Relaxed structures: Ba3NiO4

In Ba3NiO4, every Ba atom was replaced by Ca, Sr or Pb. Each began in the structure of Ba3NiO4, and the atoms and the lattice relaxed within its symmetry.

Ca3NiO4 (R-3c), spin-polarized, relaxed in PBEsol (VASP):
{"group": "R-3c", "cell": {"a": 7.052, "c": 14.279}, "sites": [["Ca", "18e", 0, 0.4146, 0.25], ["Ni", "6a", 0, 0, 0.25], ["O", "6b", 0, 0, 0], ["O", "18e", 0, 0.2546, 0.75]]}

Sr3NiO4 (R-3c), spin-polarized, relaxed in r2SCAN (VASP):
{"group": "R-3c", "cell": {"a": 7.453, "c": 15.495}, "sites": [["Ni", "6a", 0, 0, 0.25], ["O", "6b", 0, 0, 0], ["O", "18e", 0, 0.2432, 0.75], ["Sr", "18e", 0, 0.4148, 0.25]]}

Sr3NiO4 (R-3c), spin-polarized, relaxed in PBEsol (VASP):
{"group": "R-3c", "cell": {"a": 7.39, "c": 15.397}, "sites": [["Ni", "6a", 0, 0, 0.25], ["O", "6b", 0, 0, 0], ["O", "18e", 0, 0.2443, 0.75], ["Sr", "18e", 0, 0.4142, 0.25]]}

Pb3NiO4 (R-3c), spin-polarized, unstable to distortion according to a learned potential, relaxed in PBEsol (VASP):
{"group": "R-3c", "cell": {"a": 7.5, "c": 15.513}, "sites": [["Ni", "6a", 0, 0, 0.25], ["O", "6b", 0, 0, 0], ["O", "18e", 0, 0.2418, 0.75], ["Pb", "18e", 0, 0.425, 0.25]]}

Sr3NiO4 (R-3c), held on the lattice of Ba3NiO4, spin-polarized, relaxed in PBEsol (VASP):
{"group": "R-3c", "cell": {"a": 7.738, "c": 16.49}, "sites": [["Ni", "6a", 0, 0, 0.25], ["O", "6b", 0, 0, 0], ["O", "18e", 0, 0.2375, 0.75], ["Sr", "18e", 0, 0.4156, 0.25]]}
